Relaxed structures: ZnGeAs2

Biaxial strain was applied to ZnGeAs2 in the (001) plane. Positive strain is tensile. The atoms and the rest of the lattice relaxed, so that the only stress is the imposed one.

ZnGeAs2 (I-42d), +1.2% biaxial strain in the (001) plane, relaxed in r2SCAN (our DFT code):
{"group": "I-42d", "cell": {"a": 5.741, "c": 11.076}, "sites": [["As", "8d", 0.248, 0.75, 0.625], ["Ge", "4b", 0, 0, 0.5], ["Zn", "4a", 0, 0, 0]]}

ZnGeAs2 (I-42d), +1.2% biaxial strain in the (001) plane, relaxed in PBEsol (our DFT code):
{"group": "I-42d", "cell": {"a": 5.723, "c": 11.058}, "sites": [["As", "8d", 0.2496, 0.75, 0.125], ["Ge", "4b", 0, 0, 0.5], ["Zn", "4a", 0, 0, 0]]}

ZnGeAs2 (I-42d), +1.2% biaxial strain in the (001) plane, relaxed in HSE06 (our DFT code):
{"group": "I-42d", "cell": {"a": 5.769, "c": 11.094}, "sites": [["As", "8d", 0.245, 0.75, 0.625], ["Ge", "4b", 0, 0, 0.5], ["Zn", "4a", 0, 0, 0]]}

ZnGeAs2 (I-42d), +2.4% biaxial strain in the (001) plane, relaxed in r2SCAN (our DFT code):
{"group": "I-42d", "cell": {"a": 5.809, "c": 10.95}, "sites": [["As", "8d", 0.247, 0.75, 0.625], ["Ge", "4b", 0, 0, 0.5], ["Zn", "4a", 0, 0, 0]]}

ZnGeAs2 (I-42d), +2.4% biaxial strain in the (001) plane, relaxed in PBEsol (our DFT code):
{"group": "I-42d", "cell": {"a": 5.79, "c": 10.926}, "sites": [["As", "8d", 0.2495, 0.75, 0.625], ["Ge", "4b", 0, 0, 0.5], ["Zn", "4a", 0, 0, 0]]}

ZnGeAs2 (I-42d), +2.4% biaxial strain in the (001) plane, relaxed in HSE06 (our DFT code):
{"group": "I-42d", "cell": {"a": 5.837, "c": 10.969}, "sites": [["As", "8d", 0.2439, 0.75, 0.625], ["Ge", "4b", 0, 0, 0.5], ["Zn", "4a", 0, 0, 0]]}

ZnGeAs2 (I-42d), +3.6% biaxial strain in the (001) plane, relaxed in r2SCAN (our DFT code):
{"group": "I-42d", "cell": {"a": 5.877, "c": 10.82}, "sites": [["As", "8d", 0.2459, 0.75, 0.625], ["Ge", "4b", 0, 0, 0.5], ["Zn", "4a", 0, 0, 0]]}

ZnGeAs2 (I-42d), +3.6% biaxial strain in the (001) plane, relaxed in PBEsol (our DFT code):
{"group": "I-42d", "cell": {"a": 5.858, "c": 10.789}, "sites": [["As", "8d", 0.2485, 0.75, 0.625], ["Ge", "4b", 0, 0, 0.5], ["Zn", "4a", 0, 0, 0]]}

ZnGeAs2 (I-42d), +3.6% biaxial strain in the (001) plane, relaxed in HSE06 (our DFT code):
{"group": "I-42d", "cell": {"a": 5.906, "c": 10.84}, "sites": [["As", "8d", 0.2428, 0.75, 0.625], ["Ge", "4b", 0, 0, 0.5], ["Zn", "4a", 0, 0, 0]]}

ZnGeAs2 (I-42d), +3.6% biaxial strain in the (001) plane, relaxed in LDA (SIESTA):
{"group": "I-42d", "cell": {"a": 5.861, "c": 10.774}, "sites": [["As", "8d", 0.2497, 0.75, 0.625], ["Ge", "4b", 0, 0, 0.5], ["Zn", "4a", 0, 0, 0]]}

ZnGeAs2 (I-42d), +3.6% biaxial strain in the (001) plane, other dimensions held, relaxed in r2SCAN (our DFT code):
{"group": "I-42d", "cell": {"a": 5.877, "c": 11.2}, "sites": [["As", "8d", 0.2462, 0.75, 0.625], ["Ge", "4b", 0, 0, 0.5], ["Zn", "4a", 0, 0, 0]]}

ZnGeAs2 (I-42d), +3.6% biaxial strain in the (001) plane, other dimensions held, relaxed in PBEsol (our DFT code):
{"group": "I-42d", "cell": {"a": 5.858, "c": 11.188}, "sites": [["As", "8d", 0.2487, 0.75, 0.625], ["Ge", "4b", 0, 0, 0.5], ["Zn", "4a", 0, 0, 0]]}

ZnGeAs2 (I-42d), +3.6% biaxial strain in the (001) plane, other dimensions held, relaxed in HSE06 (our DFT code):
{"group": "I-42d", "cell": {"a": 5.906, "c": 11.218}, "sites": [["As", "8d", 0.2428, 0.75, 0.625], ["Ge", "4b", 0, 0, 0.5], ["Zn", "4a", 0, 0, 0]]}
